Relaxed structures from a DFT study of Bi on La's site in La2O3 (P-3m1)

They can include metastable forms and reference structures, such as a clean host or a free molecule. Learned potentials proposed many of the starting structures, and made any amorphous part.

A periodic cell (BiLa23O36, charge +2), relaxed in r2SCAN:
60
Lattice="7.8705 0 -6.1266 -3.9353 6.8161 -6.1266 3.9353 6.8161 6.1266" pbc="T T T"
O 5.925 5.686 -8.378
O 1.871 5.763 -8.293
La 3.859 4.63 -7.698
La 5.87 7.866 -7.534
La 1.911 8.021 -7.54
O 3.935 9.087 -7.291
O 2.08 3.429 -6.165
O 7.85 0.418 -6.089
O 6.275 3.217 -6.089
O 4.061 6.5 -6.07
O 7.84 6.588 -6.112
O -0.182 6.958 -6.115
O 6.113 10.487 -6.069
Bi 7.871 2.273 -4.887
La 3.978 2.241 -4.65
La 2.068 5.61 -4.652
La -1.961 5.736 -4.653
La 3.939 9.088 -4.671
La 7.883 9.206 -4.652
La 5.975 5.663 -4.604
La -0.053 9.031 -4.604
La 5.881 12.566 -4.605
O 0 4.581 -4.115
O 4.049 4.487 -3.971
O 1.991 7.927 -4.03
O 5.917 7.984 -4.03
O 3.897 11.354 -4.03
O 7.865 11.484 -3.974
O 6.255 1.369 -3.837
O 7.897 4.122 -3.835
O -2.348 8.142 -3.831
O 0 2.274 -2.405
O 9.821 5.695 -2.252
O 3.931 2.249 -2.249
O 2.013 5.613 -2.217
O 6.026 5.719 -2.164
O -0.026 8.961 -2.164
O 7.911 9.161 -2.217
O 1.882 12.492 -2.214
O 3.938 9.09 -2.125
La 1.942 1.146 -1.648
La 0.006 4.519 -1.65
La 4.047 4.569 -1.571
La 1.998 7.875 -1.556
La 5.958 8.015 -1.557
La 9.859 7.968 -1.65
La -0.038 11.249 -1.571
La 3.851 11.376 -1.558
La 7.963 4.558 -1.41
O 1.615 3.184 0.039
O 3.901 6.711 -0.041
O 8.085 6.903 0.013
O 1.894 10.305 -0.041
O 5.568 3.455 0.055
La 3.936 9.088 1.38
La 5.791 5.63 1.477
La 1.921 5.658 1.474
O 1.94 7.932 2.014
O 5.932 7.935 2.015
O 3.832 4.473 2.155

A periodic cell (BiLa23O36), relaxed in r2SCAN:
60
Lattice="7.8705 0 -6.1266 -3.9353 6.8161 -6.1266 3.9353 6.8161 6.1266" pbc="T T T"
O 3.937 9.101 -8.4
O 1.96 5.715 -8.305
O 5.915 5.717 -8.317
La 3.949 4.543 -7.63
La 1.965 7.961 -7.617
La 5.908 7.963 -7.617
O 5.744 3.529 -6.189
O 3.945 6.879 -6.151
O 1.973 3.424 -6.113
O 0.01 6.843 -6.112
O 7.852 6.823 -6.115
O 2.005 10.192 -6.148
O 5.85 10.217 -6.142
La 3.933 2.305 -4.625
La -1.988 5.682 -4.623
La 1.946 5.697 -4.601
La 5.897 5.678 -4.612
La -0.005 9.111 -4.615
La 3.931 9.098 -4.609
La 7.881 9.076 -4.604
La 5.922 12.507 -4.616
Bi 7.875 2.281 -4.493
O 5.966 1.185 -3.995
O 7.873 4.484 -3.99
O -2.029 7.996 -3.989
O 3.948 11.373 -3.953
O -0.012 4.55 -3.938
O 3.918 4.573 -3.944
O 1.961 7.968 -3.947
O 5.901 7.952 -3.949
O 7.868 11.345 -3.946
O 3.953 2.26 -2.196
O 1.939 5.703 -2.165
O 5.929 5.683 -2.171
O 9.812 5.688 -2.187
O -0.014 9.083 -2.171
O 3.939 9.098 -2.157
O 7.871 9.068 -2.169
O 1.998 12.525 -2.17
O 0 2.282 -2.137
La 1.97 1.161 -1.47
La -0.015 4.547 -1.469
La 3.92 4.548 -1.501
La 7.872 4.559 -1.487
La 1.965 7.969 -1.503
La 5.9 7.95 -1.499
La 9.85 7.959 -1.468
La 0.008 11.392 -1.497
La 3.947 11.372 -1.511
O 2.149 3.493 -0.062
O -0.006 13.457 -0.059
O 3.934 6.82 0.018
O 7.883 6.818 0.019
O 1.968 10.24 0.009
La 1.985 5.68 1.508
La 5.924 5.707 1.524
La 3.938 9.101 1.515
O 3.961 4.565 2.184
O 1.98 7.955 2.189
O 5.903 7.976 2.186

A periodic cell (BiLa23O36, charge -2), relaxed in r2SCAN:
60
Lattice="7.8705 0 -6.1266 -3.9353 6.8161 -6.1266 3.9353 6.8161 6.1266" pbc="T T T"
O 1.975 5.683 -8.413
O 5.939 5.72 -8.302
La 1.968 7.899 -7.735
La 5.95 7.98 -7.742
La 3.932 4.507 -7.643
O 3.937 9.085 -7.098
O 5.588 3.539 -6.185
O 0.15 6.771 -6.239
O 3.845 6.475 -6.065
O 6.24 10.321 -6.068
La 5.786 5.655 -4.701
La 3.936 9.088 -4.731
La 0.033 9.198 -4.702
La 5.986 12.415 -4.701
La 3.898 2.294 -4.633
La -1.972 5.627 -4.636
La 1.945 5.686 -4.638
La 7.876 9.066 -4.642
Bi 7.88 2.279 -4.473
O 5.859 1.1 -4.129
O 7.857 4.622 -4.139
O -1.901 7.917 -4.138
O 5.866 7.947 -4.032
O 1.982 7.987 -4.032
O 3.961 11.33 -4.036
O -0.018 4.51 -3.923
O 3.864 4.497 -3.911
O 7.943 11.318 -3.911
O 5.899 5.675 -2.281
O -0.004 9.096 -2.287
O 3.951 2.217 -2.177
O 0.001 2.271 -2.167
O 1.883 5.726 -2.173
O 9.782 5.69 -2.179
O 7.872 8.991 -2.179
O 3.936 9.087 -2.167
O 2.052 12.544 -2.183
La 7.822 4.564 -1.618
La 5.884 7.923 -1.561
La 1.951 7.983 -1.562
La 3.974 11.359 -1.568
La 3.906 4.561 -1.517
La 0.031 11.378 -1.52
La 1.955 1.142 -1.437
La -0.003 4.531 -1.434
La 9.85 7.959 -1.439
O 2.233 3.608 -0.059
O 7.765 6.715 -0.109
O -0.035 6.97 -0.115
O 0.047 13.291 -0.061
O 3.94 6.843 -0.024
O 1.987 10.207 -0.029
O 5.877 10.217 -0.029
O 5.652 3.646 0.058
La 2.008 5.705 1.49
La 5.924 5.694 1.483
La 3.938 9.088 1.497
O 3.933 4.629 2.21
O 2.005 7.955 2.202
O 5.885 7.982 2.199

A periodic cell (BiLa23O36, charge -4), relaxed in r2SCAN:
60
Lattice="7.8705 0 -6.1266 -3.9353 6.8161 -6.1266 3.9353 6.8161 6.1266" pbc="T T T"
O 1.947 5.654 -8.429
O 5.94 5.633 -8.105
La 3.873 4.482 -7.659
La 2.016 7.908 -7.749
La 6.013 7.963 -7.728
O 3.997 9.038 -7.11
O 5.234 3.22 -6.338
O 0.068 6.656 -6.229
O 3.748 6.448 -6.071
O 6.279 10.289 -6.064
La 3.921 9.078 -4.78
La 5.745 5.577 -4.676
La 1.912 5.699 -4.65
La 7.865 9.017 -4.684
La -0.021 9.195 -4.658
La 6.031 12.389 -4.72
La 3.944 2.236 -4.569
La -1.924 5.626 -4.573
Bi 7.451 2.767 -4.248
O 5.851 0.942 -4.082
O 5.829 7.875 -4.15
O 1.949 8.007 -4.075
O 3.99 11.339 -4.126
O 3.796 4.478 -3.922
O 7.922 5.112 -3.921
O -1.586 7.722 -3.894
O 7.954 11.305 -3.923
O 0.013 4.485 -3.847
O 7.776 8.961 -2.339
O 3.939 9.09 -2.264
O 2.069 12.512 -2.252
O 1.946 5.739 -2.201
O 5.824 5.725 -2.245
O 0.065 9.155 -2.237
O 3.938 2.155 -2.085
O 0.005 2.274 -2.067
O 9.861 5.725 -2.02
La 7.816 4.591 -1.585
La 5.863 7.935 -1.593
La 1.978 7.984 -1.581
La 3.966 11.349 -1.586
La 3.939 4.502 -1.541
La 0.064 11.395 -1.505
La 1.922 1.077 -1.401
La 0.102 4.54 -1.416
La 9.775 8.027 -1.446
O 0.115 6.981 -0.167
O 2.225 3.679 -0.09
O 7.704 6.83 -0.105
O 5.775 10.197 -0.058
O 0.273 13.313 -0.061
O 5.695 3.647 0.042
O 3.946 6.907 0.002
O 2.078 10.185 -0.038
La 5.941 5.707 1.461
La 2.076 5.75 1.525
La 3.962 9.096 1.527
O 3.967 4.63 2.221
O 2.03 7.989 2.226
O 5.866 7.968 2.244

A periodic cell (BiLa23O36, charge -3, atomic moments summing to 0.7 μB), relaxed in r2SCAN:
60
Lattice="7.8705 0 -6.1266 -3.9353 6.8161 -6.1266 3.9353 6.8161 6.1266" pbc="T T T"
O 1.945 5.592 -8.31
O 5.948 5.666 -8.173
La 6.024 7.987 -7.726
La 3.911 4.451 -7.614
La 1.928 7.821 -7.61
O 3.94 8.96 -7.193
O 5.436 3.303 -6.218
O 0.036 6.68 -6.177
O 6.14 10.393 -6.125
O 3.799 6.398 -5.989
O 7.832 4.881 -5.169
La 5.698 5.631 -4.689
La 3.916 9.072 -4.727
La 7.881 9.095 -4.669
La -0.05 9.193 -4.686
La -1.954 5.647 -4.593
La 1.929 5.648 -4.603
La 5.996 12.478 -4.618
La 4.021 2.195 -4.537
Bi 7.933 2.763 -4.401
O 5.844 7.922 -4.086
O 1.953 7.975 -4.09
O -1.872 7.826 -3.976
O 3.967 11.314 -4.045
O 3.843 4.448 -3.859
O -0.029 4.497 -3.94
O 7.942 11.349 -3.9
O 5.91 1.014 -3.826
O 6.024 5.653 -2.287
O 9.661 5.689 -2.278
O 7.823 8.971 -2.25
O 0.032 9.181 -2.35
O 0.002 2.25 -2.154
O 3.956 9.057 -2.232
O 2.028 12.524 -2.185
O 3.957 2.185 -2.078
O 1.918 5.728 -2.136
La 5.893 7.919 -1.573
La 1.931 8.021 -1.585
La -0.038 11.427 -1.55
La 3.964 4.539 -1.502
La 3.933 11.314 -1.532
La 1.923 1.132 -1.395
La 0.032 4.487 -1.411
La 7.863 4.48 -1.4
La 9.832 7.956 -1.444
O 0.054 7.34 -0.217
O -0.054 13.326 -0.162
O 2.326 3.522 -0.127
O 1.999 10.207 -0.051
O 4.002 6.849 -0.003
O 7.874 6.796 0.011
O 5.814 10.15 -0.042
O 5.751 3.665 0.061
La 2.052 5.764 1.449
La 5.943 5.714 1.521
La 3.978 9.079 1.505
O 3.943 4.667 2.169
O 2.012 7.99 2.185
O 5.909 7.98 2.253

A periodic cell (BiLa23O36, charge +1, atomic moments summing to 0.9 μB), relaxed in r2SCAN:
60
Lattice="7.8705 0 -6.1266 -3.9353 6.8161 -6.1266 3.9353 6.8161 6.1266" pbc="T T T"
O 3.938 9.088 -8.421
O 1.959 5.723 -8.306
O 5.911 5.712 -8.326
La 3.936 4.548 -7.649
La 5.892 7.943 -7.597
La 1.968 7.967 -7.6
O 5.85 3.469 -6.185
O 2.006 3.428 -6.113
O 0.005 6.843 -6.093
O 7.848 6.805 -6.09
O 3.958 6.874 -6.143
O 2.007 10.174 -6.147
O 5.843 10.216 -6.14
La 3.921 2.301 -4.628
La -1.981 5.653 -4.629
La 1.949 5.678 -4.596
La 5.9 5.683 -4.613
La 0.005 9.087 -4.613
La 3.936 9.088 -4.574
La 7.881 9.072 -4.596
La 5.903 12.489 -4.613
Bi 7.874 2.272 -4.501
O 6.026 1.214 -4.021
O 7.881 4.398 -4.018
O -0.013 4.541 -3.961
O 3.94 4.562 -3.959
O -2.096 8.013 -4.018
O 7.857 11.356 -3.959
O 5.904 7.941 -3.939
O 1.961 7.956 -3.938
O 3.943 11.365 -3.938
O 0 2.27 -2.182
O 3.962 2.251 -2.202
O 1.958 5.679 -2.158
O 5.945 5.665 -2.176
O 9.81 5.667 -2.203
O -0.033 9.059 -2.178
O 7.878 9.083 -2.159
O 1.972 12.506 -2.162
O 3.939 9.089 -2.123
La 1.956 1.155 -1.49
La -0.009 4.52 -1.491
La 3.94 4.543 -1.524
La 7.886 4.537 -1.471
La 1.961 7.946 -1.503
La 5.914 7.948 -1.505
La 9.861 7.953 -1.49
La -0.001 11.359 -1.523
La 3.935 11.371 -1.504
O 2.044 3.423 -0.059
O -0.019 13.553 -0.062
O 3.934 6.778 0.014
O 7.894 6.798 0.033
O 1.935 10.243 0.011
La 2.001 5.681 1.498
La 5.913 5.697 1.53
La 3.936 9.086 1.511
O 3.951 4.53 2.165
O 1.974 7.941 2.167
O 5.912 7.965 2.164

A periodic cell (BiLa23O36, charge +1, atomic moments summing to 0.9 μB), relaxed in r2SCAN:
60
Lattice="7.8705 0 -6.1266 -3.9353 6.8161 -6.1266 3.9353 6.8161 6.1266" pbc="T T T"
O 3.904 9.084 -8.422
O 1.953 5.698 -8.292
O 5.894 5.678 -8.294
La 3.896 4.549 -7.649
La 5.858 7.937 -7.614
La 1.948 7.96 -7.592
O 3.943 6.877 -6.153
O 1.982 10.165 -6.155
O 1.988 3.418 -6.122
O 6.007 3.351 -6.074
O -0.021 6.843 -6.104
O 7.851 6.796 -6.084
O 5.82 10.197 -6.145
La 3.912 2.271 -4.625
La -2.002 5.64 -4.622
La 1.942 5.678 -4.608
La 5.915 5.688 -4.604
La -0.025 9.078 -4.622
La 3.925 9.079 -4.578
La 7.882 9.062 -4.588
La 5.885 12.476 -4.617
Bi 7.792 2.288 -4.517
O 5.997 1.177 -3.995
O 7.878 4.403 -4.005
O -0.022 4.538 -3.972
O 3.945 4.55 -4.005
O -2.143 8.005 -4.042
O 5.904 7.943 -3.928
O 1.945 7.954 -3.949
O 3.929 11.35 -3.938
O 7.839 11.343 -3.939
O 3.945 2.243 -2.218
O -0.001 2.264 -2.197
O 1.959 5.676 -2.185
O 5.941 5.667 -2.187
O 9.801 5.651 -2.211
O -0.058 9.033 -2.185
O 1.961 12.497 -2.167
O 3.922 9.075 -2.12
O 7.891 9.085 -2.122
La 1.945 1.143 -1.487
La 0.012 4.509 -1.499
La 3.934 4.534 -1.535
La 7.879 4.527 -1.476
La 1.941 7.934 -1.517
La 5.907 7.943 -1.497
La 9.879 7.918 -1.494
La -0.013 11.346 -1.524
La 3.914 11.359 -1.507
O 2.066 3.446 -0.096
O -0.049 13.513 -0.084
O 3.93 6.765 0.013
O 7.889 6.778 0.039
O 1.907 10.239 0.016
La 1.997 5.665 1.491
La 5.898 5.687 1.525
La 3.93 9.074 1.505
O 3.944 4.515 2.168
O 1.97 7.931 2.164
O 5.901 7.955 2.157

A periodic cell (BiLa23O36, charge +1, atomic moments summing to 0.9 μB), relaxed in r2SCAN:
60
Lattice="7.8705 0 -6.1266 -3.9353 6.8161 -6.1266 3.9353 6.8161 6.1266" pbc="T T T"
O 5.929 5.709 -8.366
O 1.919 5.725 -8.294
La 3.916 4.578 -7.665
La 5.907 7.899 -7.56
La 1.918 7.978 -7.561
O 3.935 9.085 -7.383
O 6.048 3.341 -6.176
O 2.049 3.404 -6.157
O 4.032 6.517 -6.06
O 7.842 6.653 -6.115
O -0.128 6.922 -6.118
O 6.111 10.451 -6.057
Bi 7.871 2.273 -4.902
La 2.04 5.631 -4.661
La 3.936 9.087 -4.699
La 7.88 9.173 -4.661
La 3.979 2.244 -4.646
La 5.938 5.643 -4.61
La -1.965 5.734 -4.645
La -0.049 9.075 -4.611
La 5.917 12.543 -4.611
O -0.002 4.565 -4.062
O 1.986 7.949 -4.034
O 5.899 7.969 -4.032
O 3.921 11.345 -4.034
O 7.89 11.44 -3.951
O 6.176 1.306 -3.866
O 7.884 4.218 -3.863
O 3.995 4.487 -3.95
O -2.251 8.104 -3.865
O 0.002 2.275 -2.318
O 3.945 2.234 -2.238
O 1.989 5.666 -2.231
O 5.968 5.701 -2.167
O 9.798 5.69 -2.237
O -0.012 9.023 -2.166
O 3.936 9.088 -2.169
O 7.874 9.112 -2.23
O 1.943 12.483 -2.228
La 1.957 1.134 -1.607
La 0.005 4.538 -1.607
La 1.988 7.914 -1.55
La 9.846 7.963 -1.605
La 3.896 11.362 -1.555
La 3.979 4.544 -1.539
La 5.925 7.987 -1.548
La -0.025 11.325 -1.534
La 7.915 4.571 -1.431
O 1.835 3.319 -0.052
O -0.009 0.159 -0.05
O 3.893 6.748 -0.031
O 8.028 6.874 0.008
O 1.933 10.291 -0.035
O 5.599 3.477 0.066
La 3.936 9.086 1.417
La 5.826 5.644 1.466
La 1.918 5.656 1.484
O 1.952 7.938 2.068
O 5.923 7.945 2.067
O 3.856 4.52 2.18

A periodic cell (BiLa23O36, charge -1, atomic moments summing to 0.8 μB), relaxed in r2SCAN:
60
Lattice="7.8705 0 -6.1266 -3.9353 6.8161 -6.1266 3.9353 6.8161 6.1266" pbc="T T T"
O 1.954 5.694 -8.358
O 5.951 5.721 -8.309
La 3.947 4.54 -7.639
La 1.927 7.914 -7.65
La 5.964 7.946 -7.635
O 3.94 9.093 -7.403
O 5.678 3.507 -6.196
O 0.05 6.822 -6.173
O 3.914 6.546 -6.059
O 6.151 10.342 -6.048
La 3.945 9.092 -4.761
La 5.967 12.461 -4.651
Bi 7.881 2.233 -4.63
La 3.918 2.284 -4.626
La 5.851 5.645 -4.649
La -1.951 5.68 -4.617
La 1.975 5.686 -4.632
La 7.879 9.097 -4.631
La 0.019 9.178 -4.641
O 5.875 7.957 -4.056
O 5.925 1.16 -4.017
O 7.876 4.464 -3.962
O -1.967 7.994 -3.993
O 1.994 7.996 -4.045
O 3.949 11.338 -4.045
O -0.001 4.538 -3.948
O 3.903 4.51 -3.915
O 7.937 11.357 -3.921
O 3.947 2.237 -2.179
O 0 2.281 -2.182
O 1.929 5.728 -2.197
O 5.919 5.701 -2.232
O 7.863 9.045 -2.205
O 0.014 9.09 -2.195
O 3.942 9.097 -2.222
O 2.017 12.53 -2.175
O 9.802 5.715 -2.148
La 1.994 7.973 -1.559
La 5.892 7.958 -1.562
La 3.945 11.352 -1.557
La 1.961 1.156 -1.485
La 0.019 4.538 -1.486
La 3.919 4.559 -1.505
La 7.85 4.609 -1.5
La 9.843 7.993 -1.48
La 0.016 11.386 -1.495
O 2.171 3.568 -0.06
O -0.002 6.815 -0.026
O 7.822 6.817 -0.041
O 3.944 6.856 -0.032
O 2.004 10.225 -0.023
O 5.886 10.211 -0.027
O 0.041 13.45 -0.003
O 5.688 3.591 0.076
La 1.96 5.686 1.525
La 5.895 5.696 1.505
La 3.937 9.099 1.502
O 3.912 4.61 2.234
O 1.985 7.954 2.18
O 5.894 7.98 2.188

A periodic cell (BiLa23O36, charge -2), relaxed in r2SCAN:
60
Lattice="7.8705 0 -6.1266 -3.9353 6.8161 -6.1266 3.9353 6.8161 6.1266" pbc="T T T"
O 1.991 5.717 -8.4
O 5.991 5.73 -8.234
La 2.051 7.978 -7.844
La 3.967 4.542 -7.649
La 6.045 8.001 -7.639
O 4.025 9.115 -7.215
O 5.669 3.534 -6.137
O 3.864 6.536 -6.081
O -0.054 6.827 -6.13
O 6.345 10.287 -6.103
La 3.928 9.057 -4.795
La 3.89 2.283 -4.698
La 1.939 5.701 -4.681
La 5.803 5.664 -4.728
La -0.016 9.165 -4.727
La 6.013 12.343 -4.74
Bi 7.684 2.389 -4.568
La -1.947 5.754 -4.604
La 7.946 9.084 -4.635
O 5.834 0.982 -4.342
O 7.95 4.713 -4.23
O 1.984 7.984 -4.086
O 5.91 7.965 -4.093
O 4.001 11.3 -4.103
O 3.859 4.497 -3.982
O -0.014 4.541 -3.935
O -2.103 8.061 -3.941
O 7.985 11.352 -3.894
O 5.911 5.677 -2.356
O 4.012 2.18 -2.282
O 0.05 9.09 -2.333
O 2.102 12.519 -2.286
O 0.023 2.286 -2.184
O 1.933 5.718 -2.227
O 9.844 5.695 -2.184
O 3.972 9.096 -2.246
O 7.918 9.025 -2.148
La 7.852 4.59 -1.691
La 3.941 4.523 -1.586
La 5.914 7.92 -1.615
La 1.993 7.98 -1.609
La 3.982 11.345 -1.61
La 0.099 11.367 -1.569
La 1.971 1.122 -1.501
La 0.069 4.517 -1.45
La 9.906 7.946 -1.437
O 2.283 3.545 -0.18
O 7.712 6.675 -0.198
O 3.97 6.851 -0.076
O 0.112 7.032 -0.123
O 2.046 10.207 -0.077
O 5.869 10.237 -0.064
O 0.18 13.296 -0.143
O 5.671 3.564 -0.019
La 5.952 5.675 1.414
La 2.081 5.757 1.443
La 3.957 9.127 1.477
O 3.963 4.61 2.148
O 5.89 7.973 2.131
O 2.052 7.969 2.212

A periodic cell (BiLa47O72, charge +2), relaxed in r2SCAN:
120
Lattice="-11.8058 -6.8161 0 0 -13.6322 0 -7.8705 0 12.2532" pbc="T T T"
O -11.801 -20.038 0.074
O -10.197 -17.244 0.074
O -11.81 -13.792 0.131
O -3.797 -13.559 0.131
O -1.614 -10.434 0.075
O -8.004 -6.737 0.129
Bi -11.806 -18.178 1.268
La -9.884 -14.781 1.528
La -5.9 -14.773 1.5
La -11.81 -11.362 1.5
La -7.87 -11.361 1.534
La -3.9 -11.397 1.529
La -5.901 -7.952 1.504
La -1.927 -7.962 1.515
La -9.825 -7.908 1.53
La -7.898 -4.578 1.514
La -3.936 -4.546 1.498
La -1.982 -1.097 1.516
O -7.91 -15.925 2.058
O -3.898 -9.116 2.06
O -11.803 -9.045 2.058
O -5.925 -5.672 2.14
O -1.966 -5.705 2.14
O -3.917 -2.26 2.142
O -9.839 -12.519 2.156
O -5.883 -12.488 2.156
O -7.889 -9.078 2.159
O -11.807 -16.305 2.289
O -1.622 -12.3 2.288
O -10.182 -5.483 2.287
O -13.725 -14.778 3.882
O -9.895 -14.778 3.903
O -5.912 -14.778 3.908
O -11.81 -11.35 3.908
O -3.901 -11.407 3.904
O -5.891 -7.956 3.911
O -13.793 -7.908 3.885
O -9.818 -7.901 3.905
O -7.903 -4.583 3.883
O -3.936 -4.545 3.931
O -7.871 -11.361 3.997
La -7.885 -15.918 4.597
La -13.774 -12.499 4.596
La -9.866 -12.505 4.607
La -5.883 -12.519 4.606
La -11.811 -9.071 4.596
La -7.862 -9.061 4.609
La -3.915 -9.095 4.596
La -5.905 -5.681 4.595
La -3.937 -2.273 4.597
La -13.784 -19.334 4.725
La -11.819 -15.887 4.725
La -9.818 -5.681 4.723
O -11.808 -18.177 4.932
O -7.874 -13.713 6.118
O -15.715 -13.643 6.103
O -11.842 -13.634 6.082
O -13.778 -10.201 6.104
O -9.909 -10.184 6.118
O -5.831 -10.188 6.118
O -7.853 -6.786 6.081
O -5.924 -3.428 6.104
O -3.918 -0.032 6.082
O -14.021 -16.867 6.197
O -11.835 -7.118 6.197
O -9.564 -3.284 6.196
La -15.748 -18.091 7.645
La -9.76 -14.807 7.643
La -15.74 -11.361 7.642
La -11.815 -11.353 7.644
La -7.87 -11.362 7.566
La -9.911 -8.003 7.642
La -5.888 -7.953 7.641
La -11.807 -4.546 7.588
La -5.91 -1.152 7.64
La -13.768 -14.749 7.65
La -13.795 -7.962 7.651
La -7.856 -4.559 7.651
O -9.851 -12.506 8.234
O -5.889 -12.506 8.233
O -7.871 -9.074 8.232
O -11.772 -15.926 8.255
O -13.769 -12.463 8.331
O -15.776 -9.103 8.33
O -9.872 -5.701 8.256
O -5.874 -5.704 8.329
O -13.774 -5.644 8.256
O -15.726 -15.831 8.398
O -11.877 -9.115 8.397
O -7.815 -2.324 8.398
O -7.87 -11.361 9.926
O -15.765 -18.117 10.136
O -9.775 -14.779 10.134
O -13.697 -14.735 10.146
O -15.741 -11.362 10.107
O -9.879 -8.004 10.135
O -13.843 -7.904 10.145
O -7.88 -4.63 10.145
O -11.806 -4.546 10.087
O -17.702 -14.812 10.154
O -11.773 -11.334 10.156
O -17.75 -7.939 10.153
La -17.728 -19.294 10.668
La -11.747 -15.932 10.74
La -9.811 -12.49 10.669
La -7.878 -9.116 10.666
La -9.89 -5.719 10.74
La -13.781 -5.617 10.741
La -15.646 -15.831 10.761
La -17.666 -12.534 10.768
La -13.763 -12.441 10.768
La -15.795 -9.109 10.768
La -11.919 -9.045 10.76
La -7.854 -2.394 10.76
O -15.744 -13.627 12.249
O -11.806 -6.804 12.239
O -13.76 -3.417 12.238
O -9.853 -3.416 12.241
O -17.701 -10.227 12.251
O -13.778 -10.23 12.251

A periodic cell (BiLa47O72), relaxed in r2SCAN:
120
Lattice="-11.8058 -6.8161 0 0 -13.6322 0 -7.8705 0 12.2532" pbc="T T T"
O -3.918 -13.62 -0.001
O -7.89 -6.807 0.001
O 0 -6.835 0.001
La -9.818 -14.782 1.491
La -5.894 -14.761 1.502
La -11.805 -11.37 1.503
La -7.872 -11.36 1.495
La -3.934 -11.336 1.491
La -9.86 -7.961 1.492
La -1.985 -7.967 1.49
La -5.914 -7.948 1.5
La -7.877 -4.519 1.49
La -3.936 -4.544 1.496
La -1.944 -1.143 1.492
Bi -11.806 -18.175 1.627
O -11.803 -15.967 2.136
O -1.913 -12.461 2.134
O -9.895 -5.648 2.135
O -7.852 -15.893 2.19
O -9.837 -12.505 2.156
O -5.898 -12.489 2.155
O -11.806 -9.107 2.191
O -7.88 -9.086 2.156
O -3.953 -9.077 2.189
O -5.91 -5.674 2.155
O -1.97 -5.687 2.157
O -3.927 -2.27 2.155
O -11.806 -18.175 3.845
O -13.759 -14.775 3.941
O -9.849 -14.777 3.942
O -7.872 -11.36 3.939
O -3.924 -11.362 3.941
O -13.774 -7.932 3.943
O -9.841 -7.937 3.942
O -7.886 -4.552 3.942
O -3.937 -4.543 3.943
O -5.896 -14.762 3.954
O -11.806 -11.368 3.956
O -5.912 -7.948 3.953
La -13.782 -19.309 4.623
La -11.804 -15.896 4.627
La -7.867 -15.904 4.613
La -13.778 -12.498 4.604
La -9.833 -12.499 4.602
La -5.904 -12.488 4.602
La -11.808 -9.09 4.613
La -7.878 -9.091 4.603
La -3.937 -9.082 4.612
La -9.834 -5.684 4.626
La -5.905 -5.676 4.602
La -3.932 -2.272 4.602
O -15.731 -20.432 6.114
O -13.728 -17.062 6.085
O -9.883 -17.066 6.085
O -11.799 -13.647 6.115
O -7.876 -13.627 6.109
O -13.777 -10.215 6.101
O -9.833 -10.222 6.108
O -5.906 -10.23 6.11
O -11.81 -6.762 6.087
O -7.888 -6.813 6.116
O -3.93 -6.817 6.101
O -5.909 -3.414 6.102
La -15.752 -18.188 7.636
La -13.772 -14.763 7.63
La -9.847 -14.753 7.636
La -15.743 -11.36 7.617
La -11.801 -11.357 7.624
La -7.871 -11.36 7.636
La -13.782 -7.951 7.63
La -9.824 -7.95 7.635
La -5.909 -7.956 7.626
La -11.808 -4.542 7.639
La -7.869 -4.547 7.63
La -5.907 -1.13 7.625
O -15.739 -15.909 8.262
O -11.81 -15.903 8.286
O -13.776 -12.492 8.271
O -9.833 -12.487 8.297
O -5.914 -12.494 8.298
O -15.744 -9.09 8.271
O -11.804 -9.079 8.262
O -7.869 -9.098 8.298
O -13.775 -5.681 8.285
O -9.838 -5.676 8.285
O -5.901 -5.68 8.272
O -7.879 -2.271 8.263
O -15.743 -18.196 10.061
O -17.722 -14.759 10.056
O -13.762 -14.756 10.069
O -9.857 -14.755 10.062
O -15.742 -11.36 10.069
O -11.809 -11.373 10.054
O -7.871 -11.361 10.107
O -17.696 -7.947 10.056
O -13.791 -7.947 10.07
O -9.82 -7.94 10.06
O -7.866 -4.559 10.069
O -11.807 -4.543 10.087
La -15.751 -15.91 10.731
La -11.807 -15.899 10.734
La -17.708 -12.5 10.728
La -13.771 -12.493 10.726
La -15.746 -9.087 10.728
La -11.795 -9.09 10.731
La -13.779 -5.682 10.733
La -9.834 -5.681 10.735
La -7.874 -2.259 10.731
La -17.717 -19.313 10.771
La -9.838 -12.49 10.768
La -7.87 -9.094 10.768
O -17.539 -16.946 12.19
O -15.746 -13.635 12.248
O -13.769 -10.227 12.248
O -10.005 -10.124 12.187
O -7.873 -0.193 12.19
O -13.78 -17.039 12.251
O -17.71 -10.22 12.25
O -11.803 -6.822 12.25
O -9.833 -3.403 12.25
